Relaxed structures from a DFT study of Zn on Te's site in TeO2 (P41212)

They can include metastable forms and reference structures, such as a clean host or a free molecule. Learned potentials proposed many of the starting structures, and made any amorphous part.

A periodic cell (O32Te15Zn, charge -2), relaxed in r2SCAN:
48
Lattice="-9.6885 0 0 0 -9.6885 0 -4.8443 -4.8443 7.7035" pbc="T T T"
Zn -9.213 -9.213 0.002
Te -9.556 -4.743 0.003
Te -4.69 -4.69 0.002
O -3.079 -6.019 0.51
O -8.124 -1.183 0.469
O -3.096 -1.13 0.502
O -8.053 -6.065 0.555
O -4.176 -8.411 1.384
O -9.025 -3.636 1.434
O -4.113 -3.564 1.386
O -8.995 -8.389 1.706
Te -2.538 -7.166 1.911
Te -7.496 -2.243 1.851
Te -2.519 -2.227 1.919
Te -7.516 -7.222 1.984
O -6.154 -10.321 2.443
O -10.858 -5.584 2.418
O -6.062 -5.466 2.407
O -11.028 -10.317 2.5
O -8.599 -11.451 3.307
O -3.733 -11.454 3.293
O -3.635 -6.594 3.319
O -8.418 -6.516 3.505
Te -4.981 -4.961 3.84
Te -9.807 -9.826 3.865
Te -5.004 -9.848 3.852
Te -9.803 -4.957 3.851
O -11.361 -3.574 4.2
O -6.61 -8.577 4.41
O -11.438 -8.477 4.386
O -6.606 -3.754 4.397
O -5.475 -6.184 5.205
O -5.477 -10.998 5.261
O -10.311 -10.906 5.299
O -10.428 -6.014 5.285
Te -12.068 -12.359 5.72
Te -12.01 -7.382 5.795
Te -7.072 -7.364 5.785
Te -7.087 -12.342 5.854
O -13.236 -4.149 5.999
O -13.255 -9.02 6.318
O -8.409 -8.959 6.32
O -8.482 -4.181 6.269
O -10.912 -12.898 7.149
O -6.028 -12.97 7.236
O -10.862 -7.924 7.195
O -5.976 -7.94 7.202
Te -9.589 -14.401 7.7

A periodic cell (O32Te15Zn), relaxed in r2SCAN:
48
Lattice="-9.6885 0 0 0 -9.6885 0 -4.8443 -4.8443 7.7035" pbc="T T T"
Zn -9.314 -9.254 0.105
O -8.083 -1.091 0.405
O -3.102 -6.017 0.455
O -3.303 -1.316 0.461
O -8.202 -6.316 0.71
O -4.168 -8.431 1.368
O -4.269 -3.707 1.398
O -8.913 -3.634 1.389
Te -7.486 -2.154 1.8
Te -2.571 -7.161 1.87
Te -2.735 -2.409 1.88
O -9.169 -8.786 2.231
Te -7.372 -7.126 2.198
O -1.598 -10.367 2.338
O -10.892 -5.543 2.415
O -6.203 -10.282 2.451
O -6.113 -5.611 2.485
O -8.674 -11.301 3.213
O -3.881 -11.587 3.296
O -3.658 -6.631 3.312
Te -9.992 -9.86 3.528
O -8.444 -6.514 3.614
Te -9.851 -4.905 3.842
Te -5.008 -9.895 3.857
Te -4.954 -4.999 3.915
O -11.12 -8.34 4.188
O -11.385 -3.514 4.209
O -6.547 -8.481 4.382
O -6.558 -3.78 4.414
O -10.257 -10.662 5.156
O -5.525 -10.967 5.307
O -5.397 -6.155 5.314
O -10.495 -5.919 5.311
Te -12.1 -12.344 5.75
Te -11.901 -7.412 5.71
Te -7.047 -7.359 5.829
Te -7.066 -12.413 5.899
O -13.282 -4.072 6.077
O -13.113 -9.106 6.315
O -8.347 -8.955 6.28
O -8.429 -4.252 6.285
O -10.816 -12.794 7.076
O -10.779 -7.901 7.121
O -5.914 -7.985 7.205
O -6.027 -12.99 7.335
Te -9.528 -9.592 7.579
Te -9.622 -14.4 7.675
Te -14.355 -9.568 7.673

A periodic cell (O32Te15Zn, charge -1, atomic moments summing to 0.9 μB), relaxed in r2SCAN:
48
Lattice="-9.6885 0 0 0 -9.6885 0 -4.8443 -4.8443 7.7035" pbc="T T T"
Te -4.685 -4.707 0.007
Zn -9.24 -9.193 0.056
O -8.113 -1.161 0.424
O -3.102 -6.022 0.513
O -3.168 -1.199 0.508
O -8.142 -6.202 0.595
O -4.181 -8.437 1.383
O -9.003 -3.659 1.407
O -4.144 -3.603 1.431
Te -7.519 -2.23 1.822
O -8.981 -8.541 1.859
Te -2.569 -7.175 1.917
Te -2.551 -2.266 1.929
Te -7.492 -7.242 2.048
O -6.141 -10.354 2.447
O -11.072 -10.275 2.393
O -10.873 -5.603 2.427
O -6.129 -5.53 2.44
O -8.663 -11.409 3.245
O -3.684 -6.613 3.314
O -3.695 -11.472 3.36
O -8.442 -6.565 3.545
Te -9.856 -9.791 3.742
Te -9.806 -4.989 3.846
Te -5.009 -4.993 3.847
Te -5.017 -9.855 3.864
O -11.385 -3.61 4.183
O -11.421 -8.429 4.321
O -6.622 -8.554 4.379
O -6.598 -3.746 4.401
O -10.496 -10.877 5.192
O -5.482 -6.171 5.248
O -5.505 -10.98 5.287
O -10.448 -6.003 5.304
Te -11.987 -12.339 5.69
Te -11.996 -7.396 5.788
Te -7.082 -7.378 5.793
Te -7.089 -12.361 5.875
O -13.286 -4.011 6.038
O -13.205 -9.083 6.324
O -8.403 -8.99 6.324
O -8.449 -4.23 6.281
O -10.855 -12.868 7.104
O -5.961 -7.979 7.182
O -10.842 -7.924 7.182
O -6.034 -12.968 7.278
Te -9.581 -14.429 7.699
Te -14.408 -9.604 7.686

A periodic cell (O64Te31Zn, charge -2), relaxed in r2SCAN:
96
Lattice="0 9.6885 -7.7035 9.6885 0 -7.7035 -9.6885 0 -7.7035" pbc="T T T"
O -1.342 9.023 -20.675
O 1.076 7.923 -19.793
Te -0.158 9.534 -19.307
Te 4.637 9.534 -19.291
O -1.73 5.964 -18.722
O -0.719 8.42 -17.864
O 4.106 8.399 -17.883
Te -2.268 7.124 -17.332
Te 2.529 7.08 -17.342
O -3.572 5.503 -16.805
O 1.256 5.471 -16.791
O -1.154 6.606 -15.913
O 3.668 6.58 -15.926
Te 0.125 4.939 -15.38
Te -4.703 4.985 -15.407
O 1.625 3.614 -14.857
O -3.093 3.672 -14.882
O -8.157 8.469 -14.95
O -3.083 8.533 -14.902
O 1.722 8.5 -14.89
O 6.549 8.504 -14.906
O -4.185 6.115 -14.008
O 0.669 6.081 -13.98
O 5.523 6.094 -14.01
O 0.653 1.289 -13.699
Te -7.525 7.426 -13.564
Te -2.546 2.52 -13.492
Te -2.565 7.42 -13.481
Te 2.276 7.377 -13.479
Te 7.123 7.403 -13.487
Te 2.134 2.457 -13.424
O -6.116 4.126 -12.958
O -1.216 4.111 -12.96
O 3.589 4.242 -12.994
O -6.191 9.035 -13.001
O 3.595 8.987 -13.005
O -1.271 8.971 -12.949
O -3.668 3.085 -12.086
O 5.958 3.062 -12.067
O 1.178 7.921 -12.058
O 5.979 7.885 -12.069
O -3.727 7.959 -12.093
O 1.232 3.198 -11.918
Te 4.678 4.71 -11.575
Te 4.704 9.544 -11.584
Te -4.979 4.678 -11.536
Te -0.146 4.705 -11.527
Te -0.155 9.531 -11.507
O -6.491 1.233 -11.193
O -1.767 1.18 -11.053
O 3.043 1.149 -11.04
O -6.626 5.961 -11.044
O -1.804 5.981 -11.042
O 3.085 6.023 -11.026
O 4.125 3.576 -10.152
O 4.111 8.475 -10.15
O 9.033 3.5 -10.108
O -5.447 3.591 -10.116
O -0.702 3.598 -10.105
O -0.667 8.349 -10.138
Te -7.232 2.135 -9.687
Te -2.311 2.277 -9.631
Te 2.547 2.296 -9.625
Te -2.286 7.123 -9.624
Te 2.521 7.144 -9.619
Te 7.425 2.165 -9.547
O 6.035 0.613 -9.16
O -3.605 0.669 -9.131
O 1.256 0.66 -9.105
O -3.593 5.521 -9.1
O 1.246 5.513 -9.093
O -6.072 1.625 -8.255
O 8.468 1.535 -8.161
O -1.186 1.724 -8.221
O 3.68 1.735 -8.222
O -1.183 6.549 -8.205
O 3.674 6.597 -8.23
Te -4.748 0.125 -7.732
Te 0.127 0.127 -7.704
Te 4.953 0.106 -7.707
Zn -9.267 0.423 -7.703
Te -4.726 4.962 -7.704
Te 0.106 4.952 -7.702
O -3.11 3.666 -7.185
O 1.734 3.678 -7.185
O 5.513 1.244 -6.314
O -4.217 1.254 -6.319
O 0.661 1.255 -6.301
O 0.613 6.034 -6.247
Te -2.609 2.529 -5.768
Te 2.295 2.547 -5.782
O -1.292 4.107 -5.227
O 1.146 3.043 -4.368
Te -0.156 4.638 -3.82
O -1.764 1.079 -3.318
O 1.289 0.654 -1.707

A periodic cell (O64Te31Zn), relaxed in r2SCAN:
96
Lattice="0 9.6885 -7.7035 9.6885 0 -7.7035 -9.6885 0 -7.7035" pbc="T T T"
O -1.593 8.971 -20.77
O 1.031 8.121 -19.78
Te -0.341 9.51 -19.548
Te 4.653 9.557 -19.273
O -1.7 6.009 -18.707
O 4.057 8.457 -17.871
O -0.696 8.664 -17.931
Te -2.284 7.077 -17.283
Te 2.545 7.053 -17.321
O -3.569 5.583 -16.794
O 1.391 5.362 -16.684
O -1.033 6.615 -15.962
O 3.757 6.559 -15.969
O -6.027 6.651 -15.892
Te -4.728 5.036 -15.371
Zn 0.345 0.41 -15.313
Te 0.141 4.918 -15.349
O -3.123 3.722 -14.878
O 6.37 8.321 -14.928
O -2.993 8.533 -14.913
O 1.744 8.451 -14.913
O -8.151 8.598 -14.914
O 1.446 3.346 -14.694
O 5.429 5.915 -13.986
O -4.192 6.159 -13.995
O 0.733 6.016 -13.94
Te -2.564 2.572 -13.491
Te 6.943 7.232 -13.498
Te 2.304 7.387 -13.458
Te -7.521 7.542 -13.546
Te -2.53 7.465 -13.442
Te 2.268 2.552 -13.185
O 0.493 0.926 -13.127
O 3.543 9.036 -12.992
O -6.196 9.098 -12.985
O -6.095 4.145 -12.947
O 3.506 4.112 -12.941
O -1.233 4.17 -12.917
O -1.257 8.988 -12.9
O -3.676 3.089 -12.064
O 5.939 3.075 -12.117
O 5.833 7.758 -12.069
O 1.175 7.9 -12.051
O -3.736 8.005 -12.089
O 1.213 3.239 -11.801
Te 4.694 4.691 -11.551
Te 4.693 9.536 -11.578
Te -4.951 4.728 -11.54
Te -0.177 4.813 -11.501
Te -0.118 9.536 -11.47
O -1.437 1.342 -11.187
O -6.455 1.243 -11.132
O -6.631 6.006 -11.08
O 3.077 1.288 -11.046
O 3.114 6.015 -11.014
O -1.793 6.071 -11.047
O 9.034 3.512 -10.061
O 4.193 3.617 -10.109
O -5.395 3.691 -10.077
O -0.623 8.372 -10.082
O 4.121 8.483 -10.123
O -0.728 3.732 -10.039
Te -2.18 2.304 -9.651
Te -7.193 2.138 -9.611
Te 2.551 2.326 -9.55
Te -2.266 7.184 -9.586
Te 2.532 7.153 -9.62
Te 7.459 2.132 -9.482
O -8.385 0.71 -9.287
O -3.487 0.662 -9.167
O 6.1 0.572 -9.11
O 1.37 0.667 -9.116
O -3.52 5.518 -9.104
O 1.265 5.549 -9.056
O -1.057 1.761 -8.268
O -5.955 1.654 -8.241
O 3.747 1.8 -8.192
O -1.17 6.599 -8.174
O 8.495 1.538 -8.049
Te -4.66 0.142 -7.775
Te -4.723 4.884 -7.821
Te 0.206 0.127 -7.729
Te 4.938 0.108 -7.694
Te 0.124 5.02 -7.653
O -3.056 3.613 -7.267
O 1.738 3.714 -7.129
O -4.151 1.238 -6.32
O 0.719 1.227 -6.306
O 5.573 1.205 -6.298
O 0.634 6.136 -6.218
Te -2.585 2.528 -5.789
Te 2.317 2.57 -5.748
O -1.288 4.122 -5.203
O 1.15 3.032 -4.329
Te -0.129 4.603 -3.799
O -1.713 1.075 -3.258

A periodic cell (O64Te31Zn, charge -1, atomic moments summing to 0.8 μB), relaxed in r2SCAN:
96
Lattice="0 9.6885 -7.7035 9.6885 0 -7.7035 -9.6885 0 -7.7035" pbc="T T T"
O -1.33 9.078 -20.702
O 1.07 7.981 -19.823
Te -0.144 9.58 -19.332
Te 4.617 9.564 -19.3
O -1.698 5.963 -18.712
O 4.074 8.429 -17.898
O -0.727 8.45 -17.895
Te -2.22 7.148 -17.335
Te 2.53 7.104 -17.337
O -3.547 5.519 -16.768
O 1.291 5.455 -16.793
O -1.089 6.645 -15.922
O 3.688 6.604 -15.939
Zn 0.385 0.46 -15.382
Te 0.132 4.941 -15.395
Te -4.702 4.99 -15.407
Te 4.985 4.99 -15.383
O -8.179 8.529 -14.995
O 1.608 3.561 -14.909
O -3.115 3.68 -14.864
O -3.091 8.518 -14.9
O 1.716 8.501 -14.877
O 6.561 8.536 -14.904
O 0.695 6.042 -13.967
O -4.208 6.107 -13.966
O 5.555 6.134 -14.008
O 0.667 1.284 -13.653
Te -7.543 7.485 -13.605
Te -2.572 2.55 -13.457
Te -2.587 7.405 -13.454
Te 2.274 7.374 -13.469
Te 7.167 7.438 -13.507
Te 2.142 2.469 -13.429
O -1.247 4.136 -12.954
O -6.154 4.161 -12.968
O 3.621 4.27 -13.017
O 3.626 8.966 -12.99
O -6.192 9.079 -13.031
O -1.3 8.967 -12.93
O -3.722 3.127 -12.066
O 5.973 3.075 -12.061
O 1.167 7.922 -12.059
O 6.031 7.885 -12.056
O -3.757 7.965 -12.092
O 1.232 3.246 -11.946
Te -5.034 4.724 -11.575
Te 4.69 4.724 -11.579
Te 4.779 9.498 -11.6
Te 9.55 4.649 -11.492
Te -0.146 4.734 -11.544
Te -0.175 9.534 -11.512
O -6.435 1.235 -11.19
O -1.769 1.234 -11.074
O 3.027 1.179 -11.061
O -6.64 6.005 -11.076
O -1.817 6.035 -11.071
O 3.086 6.03 -11.036
O 4.123 3.581 -10.164
O 9.053 3.521 -10.073
O -5.584 3.639 -10.113
O -0.71 3.643 -10.11
O -0.658 8.386 -10.102
O 4.145 8.474 -10.15
Te -7.1 2.167 -9.713
Te -2.28 2.305 -9.626
Te 2.556 2.321 -9.632
Te -2.297 7.145 -9.622
Te 2.537 7.15 -9.624
Te 7.431 2.174 -9.527
O 6.041 0.631 -9.158
O -3.556 0.66 -9.128
O 1.293 0.656 -9.086
O -3.595 5.515 -9.121
O 1.259 5.535 -9.086
O -6.016 1.661 -8.273
O -1.14 1.751 -8.234
O 3.699 1.766 -8.235
O -1.194 6.565 -8.209
O 3.679 6.618 -8.223
O 8.453 1.534 -8.128
Te -4.674 0.109 -7.72
Te 0.144 0.137 -7.705
Te 4.951 0.135 -7.707
Te 0.105 4.98 -7.702
O -3.092 3.692 -7.165
O 1.7 3.679 -7.152
O -4.175 1.254 -6.316
O 0.656 1.25 -6.269
O 5.5 1.259 -6.3
O 0.605 6.087 -6.264
Te -2.582 2.549 -5.753
Te 2.273 2.532 -5.775
O -1.251 4.102 -5.206
O 1.197 3.017 -4.293
O -1.756 1.102 -3.31
O 1.255 0.859 -1.685

A periodic cell (O32Te15Zn), relaxed in r2SCAN:
48
Lattice="-9.6885 0 0 0 -9.6885 0 -4.8443 -4.8443 7.7035" pbc="T T T"
Te -9.529 -4.746 0.01
Te -4.632 -4.707 0.045
O -7.969 -1.255 0.427
O -2.998 -5.973 0.486
O -3.053 -1.082 0.473
Zn -9.4 -9.679 0.587
O -8.1 -6.132 0.591
O -4.194 -8.334 1.37
O -8.954 -3.621 1.417
O -4.079 -3.512 1.408
Te -7.369 -2.329 1.828
Te -2.511 -2.235 1.847
Te -2.518 -7.126 1.904
O -8.98 -8.428 2.038
Te -7.463 -7.174 2.042
O -10.715 -10.29 2.225
O -6.031 -10.338 2.314
O -10.811 -5.607 2.415
O -5.984 -5.428 2.379
O -8.422 -11.403 3.284
O -3.518 -11.28 3.301
O -3.579 -6.523 3.315
O -8.312 -6.353 3.53
Te -9.708 -9.751 3.746
Te -5.008 -9.776 3.779
Te -9.824 -4.987 3.899
Te -4.993 -4.997 3.89
O -11.415 -8.584 4.308
O -6.688 -8.626 4.367
O -11.644 -3.866 4.429
O -6.654 -3.75 4.359
O -10.425 -11.107 5.09
O -5.506 -11.029 5.093
O -5.482 -6.311 5.138
O -10.329 -6.174 5.271
Te -7.156 -12.18 5.643
Te -11.927 -12.165 5.658
Te -11.953 -7.48 5.758
Te -7.093 -7.403 5.774
O -13.218 -9.102 6.291
O -8.418 -9.017 6.305
O -8.468 -4.052 6.275
O -4.881 -13.582 6.658
O -5.947 -12.665 7.112
O -11.032 -12.901 7.153
O -10.848 -8.01 7.193
O -5.983 -7.958 7.198
Te -9.556 -14.345 7.688

A periodic cell (O32Te15Zn), relaxed in HSE06:
48
Lattice="-9.6885 0 0 0 -9.6885 0 -4.8443 -4.8443 7.7035" pbc="T T T"
Zn -9.33 -9.276 0.091
O -8.101 -1.109 0.4
O -3.121 -6.024 0.46
O -3.324 -1.331 0.47
O -8.179 -6.308 0.707
O -4.145 -8.447 1.362
O -8.897 -3.655 1.387
O -4.285 -3.716 1.397
Te -7.515 -2.143 1.8
Te -2.589 -7.148 1.871
Te -2.78 -2.416 1.885
Te -7.36 -7.081 2.2
O -9.186 -8.793 2.262
O -1.638 -10.393 2.368
O -10.914 -5.542 2.428
O -6.234 -10.282 2.465
O -6.105 -5.603 2.485
O -8.72 -11.321 3.183
O -3.916 -11.596 3.294
O -3.672 -6.624 3.297
Te -10.015 -9.872 3.515
O -8.438 -6.483 3.594
Te -9.877 -4.908 3.836
Te -5.037 -9.914 3.858
Te -4.955 -4.998 3.91
O -11.127 -8.351 4.177
O -11.366 -3.505 4.237
O -6.513 -8.464 4.401
O -6.542 -3.785 4.417
O -10.167 -10.591 5.172
O -5.555 -10.973 5.3
O -5.393 -6.138 5.3
O -10.517 -5.929 5.29
Te -11.886 -7.427 5.688
Te -12.077 -12.352 5.773
Te -7.014 -7.365 5.842
Te -7.068 -12.432 5.896
O -13.264 -4.049 6.097
O -13.114 -9.116 6.311
O -8.278 -8.927 6.337
O -8.429 -4.263 6.28
O -10.789 -12.793 7.08
O -10.764 -7.924 7.08
O -5.869 -7.96 7.209
O -6.04 -13.014 7.32
Te -9.504 -9.58 7.561
Te -9.611 -14.39 7.674
Te -14.345 -9.55 7.662

A periodic cell (O32Te15Zn, charge -2), relaxed in HSE06:
48
Lattice="-9.6885 0 0 0 -9.6885 0 -4.8443 -4.8443 7.7035" pbc="T T T"
Zn -9.217 -9.217 0.001
Te -9.541 -4.728 0.008
Te -4.672 -4.673 0
O -3.091 -6.018 0.511
O -8.128 -1.192 0.468
O -3.106 -1.129 0.509
O -8.065 -6.065 0.557
O -4.169 -8.41 1.379
O -9.015 -3.638 1.435
O -4.103 -3.563 1.382
O -8.982 -8.382 1.697
Te -7.52 -2.227 1.849
Te -2.556 -7.151 1.909
Te -2.532 -2.211 1.922
Te -7.532 -7.205 1.986
O -6.154 -10.336 2.449
O -10.86 -5.598 2.422
O -6.053 -5.462 2.403
O -11.024 -10.332 2.506
O -8.595 -11.44 3.308
O -3.734 -11.44 3.29
O -3.634 -6.582 3.313
O -8.421 -6.504 3.497
Te -5 -4.975 3.836
Te -5.017 -9.861 3.852
Te -9.819 -9.843 3.87
Te -9.82 -4.976 3.853
O -11.35 -3.578 4.207
O -6.595 -8.578 4.414
O -11.427 -8.478 4.391
O -6.595 -3.75 4.396
O -5.488 -6.18 5.199
O -5.491 -10.998 5.256
O -10.308 -10.898 5.3
O -10.441 -6.016 5.284
Te -12.05 -12.377 5.718
Te -11.996 -7.4 5.794
Te -7.056 -7.375 5.781
Te -7.071 -12.364 5.856
O -13.228 -4.137 6.007
O -13.254 -9.012 6.326
O -8.406 -8.947 6.321
O -8.482 -4.169 6.268
O -10.91 -12.91 7.147
O -6.037 -12.973 7.237
O -10.862 -7.935 7.193
O -5.974 -7.95 7.195
Te -9.572 -14.384 7.696

A periodic cell (O32Te15Zn, charge -1, net moment 1 μB), relaxed in HSE06:
48
Lattice="-9.6885 0 0 0 -9.6885 0 -4.8443 -4.8443 7.7035" pbc="T T T"
Te -4.692 -9.564 0.005
Te -4.657 -4.665 0.023
Zn -9.248 -9.177 0.063
O -8.148 -1.147 0.438
O -3.097 -5.996 0.526
O -3.15 -1.167 0.518
O -8.109 -6.16 0.581
O -4.148 -8.421 1.382
O -8.991 -3.647 1.413
O -4.119 -3.564 1.434
O -8.992 -8.466 1.843
Te -7.545 -2.201 1.82
Te -2.558 -7.147 1.915
Te -2.557 -2.233 1.94
Te -7.515 -7.231 2.022
O -11.037 -10.281 2.414
O -6.13 -10.349 2.448
O -10.836 -5.605 2.422
O -6.082 -5.509 2.422
O -8.652 -11.391 3.262
O -3.649 -6.573 3.31
O -3.667 -11.432 3.369
O -8.402 -6.528 3.537
Te -9.848 -9.782 3.756
Te -9.782 -5.015 3.849
Te -5.009 -4.98 3.837
Te -5.032 -9.864 3.871
O -11.338 -3.589 4.194
O -11.431 -8.453 4.339
O -6.598 -8.556 4.397
O -6.596 -3.741 4.384
O -10.494 -10.877 5.226
O -5.483 -6.158 5.231
O -5.512 -10.985 5.281
O -10.455 -6.014 5.284
Te -11.902 -12.329 5.691
Te -11.983 -7.415 5.79
Te -7.052 -7.384 5.793
Te -7.062 -12.374 5.859
O -13.237 -3.922 6.068
O -13.213 -9.065 6.326
O -8.408 -8.961 6.329
O -8.445 -4.216 6.273
O -10.815 -12.831 7.12
O -5.955 -7.974 7.189
O -10.852 -7.927 7.19
O -6.043 -12.978 7.261
Te -14.385 -9.586 7.698

A periodic cell (O32Te15Zn), relaxed in DD-RSH-CAM:
48
Lattice="-9.6885 0 0 0 -9.6885 0 -4.8443 -4.8443 7.7035" pbc="T T T"
Zn -9.325 -9.282 0.091
O -8.112 -1.108 0.416
O -3.134 -6.003 0.491
O -3.335 -1.305 0.505
O -8.146 -6.267 0.708
O -4.131 -8.429 1.335
O -4.304 -3.694 1.368
O -8.888 -3.646 1.363
Te -7.555 -2.132 1.808
Te -2.612 -7.122 1.87
Te -2.837 -2.41 1.896
Te -7.371 -7.038 2.192
O -9.228 -8.812 2.254
O -1.706 -10.428 2.462
O -6.296 -10.297 2.51
O -6.12 -5.599 2.508
O -10.948 -5.546 2.457
O -8.797 -11.327 3.126
O -3.986 -11.609 3.266
O -3.703 -6.607 3.267
Te -10.038 -9.863 3.498
O -8.462 -6.464 3.555
Te -9.9 -4.917 3.832
Te -5.081 -9.95 3.862
Te -4.959 -5.017 3.907
O -11.16 -8.365 4.163
O -11.35 -3.516 4.27
O -6.503 -8.487 4.43
O -6.519 -3.832 4.458
O -10.081 -10.512 5.172
O -5.591 -11.006 5.282
O -5.383 -6.159 5.27
O -10.522 -5.953 5.255
Te -11.85 -7.442 5.665
Te -12.038 -12.363 5.789
Te -6.976 -7.391 5.846
Te -7.057 -12.47 5.896
O -13.225 -4.019 6.147
O -13.085 -9.106 6.327
O -8.407 -4.28 6.305
O -8.194 -8.907 6.415
O -10.7 -7.947 7.002
O -10.74 -12.797 7.052
O -5.798 -7.945 7.174
O -6.03 -13.033 7.3
Te -9.479 -9.559 7.545
Te -14.321 -9.519 7.644
Te -9.586 -14.376 7.677

A periodic cell (O32Te15Zn, charge -2), relaxed in DD-RSH-CAM:
48
Lattice="-9.6885 0 0 0 -9.6885 0 -4.8443 -4.8443 7.7035" pbc="T T T"
Zn -9.24 -9.24 0.001
Te -9.517 -4.707 0.006
Te -4.654 -4.653 0
O -3.101 -5.981 0.547
O -8.138 -1.193 0.501
O -3.111 -1.101 0.544
O -8.073 -6.019 0.591
O -4.155 -8.377 1.345
O -9.018 -3.613 1.411
O -4.1 -3.536 1.357
O -8.98 -8.342 1.664
Te -2.573 -7.12 1.912
Te -7.535 -2.228 1.859
Te -2.561 -2.193 1.927
Te -7.565 -7.182 1.976
O -10.883 -5.6 2.449
O -6.055 -5.454 2.433
O -11.05 -10.354 2.536
O -6.184 -10.355 2.477
O -8.626 -11.424 3.274
O -3.757 -11.429 3.268
O -3.649 -6.57 3.295
O -8.447 -6.492 3.466
Te -5.01 -4.987 3.843
Te -9.833 -9.855 3.861
Te -5.048 -9.892 3.853
Te -9.837 -4.993 3.852
O -11.337 -3.603 4.239
O -6.585 -8.601 4.436
O -11.414 -8.493 4.41
O -6.58 -3.782 4.431
O -5.511 -11.028 5.228
O -5.511 -6.205 5.167
O -10.298 -10.899 5.272
O -10.443 -6.039 5.255
Te -12.028 -12.408 5.728
Te -7.073 -12.379 5.845
Te -11.964 -7.417 5.792
Te -7.037 -7.405 5.778
O -13.188 -4.135 6.04
O -8.381 -8.945 6.346
O -8.458 -4.173 6.294
O -13.222 -8.998 6.358
O -10.864 -12.918 7.113
O -6.038 -12.982 7.204
O -5.946 -7.955 7.16
O -10.825 -7.945 7.157
Te -9.553 -14.363 7.699

A periodic cell (O32Te15Zn, charge -1, net moment 1 μB), relaxed in DD-RSH-CAM:
48
Lattice="-9.6885 0 0 0 -9.6885 0 -4.8443 -4.8443 7.7035" pbc="T T T"
Te -4.66 -9.535 0.005
Te -4.638 -4.652 0.029
Zn -9.258 -9.174 0.065
O -8.161 -1.143 0.464
O -3.163 -1.138 0.55
O -8.118 -6.123 0.613
O -3.106 -5.962 0.56
O -4.128 -8.391 1.353
O -8.992 -3.626 1.389
O -4.114 -3.535 1.406
O -8.989 -8.434 1.824
Te -7.579 -2.189 1.829
Te -2.58 -7.113 1.919
Te -2.581 -2.219 1.939
Te -7.548 -7.224 2.017
O -11.067 -10.289 2.444
O -6.092 -5.504 2.447
O -6.165 -10.367 2.481
O -10.855 -5.614 2.451
O -8.692 -11.376 3.236
O -3.695 -11.423 3.335
O -3.661 -6.562 3.296
O -8.431 -6.527 3.512
Te -9.884 -9.804 3.761
Te -9.789 -5.042 3.847
Te -5.034 -5.014 3.842
Te -5.056 -9.877 3.87
O -11.32 -3.604 4.218
O -6.595 -8.587 4.426
O -11.425 -8.472 4.366
O -6.576 -3.774 4.415
O -5.531 -11.014 5.244
O -10.506 -10.894 5.204
O -5.501 -6.195 5.203
O -10.46 -6.038 5.257
Te -11.855 -12.333 5.684
Te -7.054 -12.394 5.849
Te -11.962 -7.431 5.791
Te -7.029 -7.41 5.79
O -13.189 -3.9 6.089
O -8.416 -4.217 6.293
O -13.184 -9.056 6.357
O -8.377 -8.956 6.364
O -10.765 -12.823 7.08
O -6.033 -12.98 7.226
O -5.924 -7.984 7.155
O -10.816 -7.944 7.152
Te -14.36 -9.567 7.696
